Relaxed structures: In3Ga3As5Sb

In In3Ga3As5Sb, one As atom in 15 (site 2 of 5) was replaced by Si or P. All runs used one cell of 36 atoms, in which the atoms and the lattice relaxed.

Si substituting for As (site 2 of 5) in In3Ga3As5Sb (Cm), 1 in 15, relaxed in PBE (VASP):
36
Lattice="7.0669 -6.3128 -0.0285 -7.0669 -6.3128 0.0285 5.1836 0 -11.1377" pbc="T T T"
Ga 2.658 -8.42 -10.803
Ga 9.729 -6.313 -10.84
Ga 2.658 -4.206 -10.803
As 9.144 -8.411 -9.557
As 9.144 -4.215 -9.557
As 2.085 -6.313 -9.521
In 6.527 -8.415 -8.973
In 6.527 -4.211 -8.973
In -0.53 -6.313 -8.938
As 5.917 -6.313 -7.469
As -1.112 -8.424 -7.438
As -1.112 -4.201 -7.438
In 3.342 -10.541 -7.192
In 3.304 -6.313 -7.151
In 3.342 -2.085 -7.192
Sb 2.601 -8.451 -5.395
Sb 2.601 -4.175 -5.395
Sb -4.429 -6.313 -5.342
In 6.917 -6.313 -4.99
In -0.19 -8.342 -4.918
In -0.19 -4.283 -4.918
As 6.308 -8.422 -3.502
As 6.308 -4.204 -3.502
Si -0.774 -6.313 -3.449
Ga 3.858 -8.414 -3.007
Ga -3.137 -6.313 -2.956
Ga 3.858 -4.211 -3.007
As 3.135 -10.523 -1.79
As 3.138 -6.313 -1.787
As 3.135 -2.102 -1.79
Ga 0.621 -10.51 -1.365
Ga 0.594 -6.313 -1.443
Ga 0.621 -2.116 -1.365
As 7.034 -6.313 -0.158
As -0.039 -8.404 -0.129
As -0.039 -4.222 -0.129

P substituting for As (site 2 of 5) in In3Ga3As5Sb (Cm), 1 in 15, relaxed in PBE (VASP):
36
Lattice="7.0516 -6.3724 -0.0013 -7.0516 -6.3724 0.0013 5.1303 0 -11.0053" pbc="T T T"
Ga 2.612 -8.498 -10.679
Ga 9.646 -6.372 -10.685
Ga 2.612 -4.247 -10.679
As 2.043 -10.619 -9.419
As 2.041 -6.372 -9.418
As 2.043 -2.125 -9.419
In 6.488 -8.499 -8.839
In -0.574 -6.372 -8.833
In 6.488 -4.246 -8.839
As -1.178 -8.494 -7.357
As 5.881 -6.372 -7.377
As -1.178 -4.25 -7.357
In 3.257 -10.618 -7.055
In 3.266 -6.372 -7.058
In 3.257 -2.126 -7.055
Sb 2.591 -8.49 -5.347
Sb -4.422 -6.372 -5.338
Sb 2.591 -4.254 -5.347
In -0.185 -8.442 -4.87
In 6.899 -6.372 -4.912
In -0.185 -4.303 -4.87
As 6.28 -8.505 -3.44
P -0.775 -6.372 -3.424
As 6.28 -4.24 -3.44
Ga 3.831 -8.493 -2.979
Ga -3.146 -6.372 -2.985
Ga 3.831 -4.252 -2.979
As 3.153 -10.629 -1.771
As 3.114 -6.372 -1.772
As 3.153 -2.116 -1.771
Ga 0.631 -10.627 -1.359
Ga 0.582 -6.372 -1.404
Ga 0.631 -2.118 -1.359
As -0.035 -8.495 -0.138
As 7.007 -6.372 -0.13
As -0.035 -4.249 -0.138
